Relaxed structures: Li2TaNbO6

In Li2TaNbO6, every Li atom was replaced by Na, K or Ag. Each began in the structure of Li2TaNbO6, and the atoms and the lattice relaxed within its symmetry.

K2TaNbO6 (Amm2), unstable to distortion according to a learned potential, relaxed in PBEsol (Quantum ESPRESSO):
{"group": "Amm2", "cell": {"a": 5.742, "b": 7.666, "c": 8.921}, "sites": [["K", "4c", 0.2499, 0, 0.4987], ["Nb", "2a", 0, 0, 0.9371], ["O", "2a", 0, 0, 0.7393], ["O", "2b", 0.5, 0, 0.2619], ["O", "8f", 0.2508, 0.1631, 0.0004], ["Ta", "2b", 0.5, 0, 0.0628]]}
